Relaxed structures: YTaO4

A uniaxial stress strained YTaO4 along [100]. Positive strain is tensile. Indices refer to the conventional cell of the ordered crystal (C2/m). The atoms and the rest of the lattice relaxed, so that the only stress is the imposed one.

YTaO4 (C2/m), -1% uniaxial strain along [100], relaxed in PBE (VASP):
{"group": "C2/m", "cell": {"a": 13.44, "b": 4.007, "c": 7.188, "beta": 106.4}, "sites": [["O", "4i", 0.0505, 0, 0.8725], ["O", "4i", 0.1216, 0.5, 0.19], ["O", "4i", 0.1317, 0, 0.4693], ["O", "4i", 0.2416, 0, 0.1432], ["Ta", "4i", 0.0987, 0, 0.2021], ["Y", "4i", 0.1941, 0, 0.7819]]}

YTaO4 (C2/m), -2% uniaxial strain along [100], relaxed in PBE (VASP):
{"group": "C2/m", "cell": {"a": 13.305, "b": 4.018, "c": 7.208, "beta": 106.27}, "sites": [["O", "4i", 0.0513, 0, 0.8744], ["O", "4i", 0.1212, 0.5, 0.1912], ["O", "4i", 0.1313, 0, 0.4689], ["O", "4i", 0.2426, 0, 0.1441], ["Ta", "4i", 0.099, 0, 0.2026], ["Y", "4i", 0.1941, 0, 0.7804]]}

YTaO4 (C2/m), -3% uniaxial strain along [100], relaxed in PBE (VASP):
{"group": "C2/m", "cell": {"a": 13.169, "b": 4.029, "c": 7.233, "beta": 106.16}, "sites": [["O", "4i", 0.0522, 0, 0.8765], ["O", "4i", 0.1209, 0.5, 0.1923], ["O", "4i", 0.1309, 0, 0.4683], ["O", "4i", 0.2438, 0, 0.1454], ["Ta", "4i", 0.0993, 0, 0.203], ["Y", "4i", 0.1941, 0, 0.7784]]}

YTaO4 (C2/m), -3% uniaxial strain along [100], other dimensions held, relaxed in PBE (VASP):
{"group": "C2/m", "cell": {"a": 13.169, "b": 3.995, "c": 7.154, "beta": 106.08}, "sites": [["O", "4i", 0.0523, 0, 0.8758], ["O", "4i", 0.1205, 0.5, 0.1913], ["O", "4i", 0.13, 0, 0.4698], ["O", "4i", 0.2432, 0, 0.1441], ["Ta", "4i", 0.0988, 0, 0.2024], ["Y", "4i", 0.1943, 0, 0.7797]]}
